Relaxed structures: SiGe

Biaxial strain was applied to SiGe in the (001) plane. Positive strain is tensile. The atoms and the rest of the lattice relaxed, so that the only stress is the imposed one.

SiGe (Pmna), relaxed in r2SCAN (VASP):
{"group": "Pmna", "cell": {"a": 3.925, "b": 7.85, "c": 5.546}, "sites": [["Ge", "4h", 0, 0.3691, 0.8801], ["Si", "4h", 0, 0.119, 0.1297]]}

SiGe (Pmna), relaxed in PBEsol (GPAW):
{"group": "Pmna", "cell": {"a": 3.931, "b": 7.862, "c": 5.552}, "sites": [["Ge", "4h", 0, 0.3689, 0.8803], ["Si", "4h", 0, 0.1185, 0.1302]]}

SiGe (Pmna), relaxed in LDA (VASP):
{"group": "Pmna", "cell": {"a": 3.91, "b": 7.82, "c": 5.523}, "sites": [["Ge", "4h", 0, 0.3688, 0.8803], ["Si", "4h", 0, 0.1186, 0.1302]]}

SiGe (Pmna), -1% biaxial strain in the (001) plane, relaxed in r2SCAN (VASP):
{"group": "Pmna", "cell": {"a": 3.886, "b": 7.772, "c": 5.585}, "sites": [["Ge", "4h", 0, 0.3691, 0.88], ["Si", "4h", 0, 0.119, 0.1297]]}

SiGe (Pmna), -1% biaxial strain in the (001) plane, relaxed in PBEsol (GPAW):
{"group": "Pmna", "cell": {"a": 3.891, "b": 7.784, "c": 5.595}, "sites": [["Ge", "4h", 0, 0.3688, 0.8803], ["Si", "4h", 0, 0.1185, 0.1302]]}

SiGe (Pmna), -2% biaxial strain in the (001) plane, relaxed in r2SCAN (VASP):
{"group": "Pmna", "cell": {"a": 3.847, "b": 7.693, "c": 5.625}, "sites": [["Ge", "4h", 0, 0.369, 0.8801], ["Si", "4h", 0, 0.1189, 0.1297]]}

SiGe (Pmna), -2% biaxial strain in the (001) plane, relaxed in PBEsol (GPAW):
{"group": "Pmna", "cell": {"a": 3.852, "b": 7.705, "c": 5.639}, "sites": [["Ge", "4h", 0, 0.3687, 0.8803], ["Si", "4h", 0, 0.1184, 0.1301]]}

SiGe (Pmna), -3% biaxial strain in the (001) plane, relaxed in r2SCAN (VASP):
{"group": "Pmna", "cell": {"a": 3.807, "b": 7.615, "c": 5.664}, "sites": [["Ge", "4h", 0, 0.3689, 0.8801], ["Si", "4h", 0, 0.1188, 0.1297]]}

SiGe (Pmna), -3% biaxial strain in the (001) plane, relaxed in PBEsol (GPAW):
{"group": "Pmna", "cell": {"a": 3.813, "b": 7.626, "c": 5.682}, "sites": [["Ge", "4h", 0, 0.3687, 0.8803], ["Si", "4h", 0, 0.1183, 0.1301]]}

SiGe (Pmna), -3% biaxial strain in the (001) plane, relaxed in LDA (VASP):
{"group": "Pmna", "cell": {"a": 3.793, "b": 7.586, "c": 5.654}, "sites": [["Ge", "4h", 0, 0.3686, 0.8805], ["Si", "4h", 0, 0.1183, 0.1302]]}

SiGe (Pmna), -3% biaxial strain in the (001) plane, other dimensions held, relaxed in r2SCAN (VASP):
{"group": "Pmna", "cell": {"a": 3.807, "b": 7.615, "c": 5.546}, "sites": [["Ge", "4h", 0, 0.369, 0.8802], ["Si", "4h", 0, 0.119, 0.1298]]}

SiGe (Pmna), -3% biaxial strain in the (001) plane, other dimensions held, relaxed in PBEsol (GPAW):
{"group": "Pmna", "cell": {"a": 3.813, "b": 7.626, "c": 5.552}, "sites": [["Ge", "4h", 0, 0.3688, 0.8804], ["Si", "4h", 0, 0.1184, 0.1303]]}
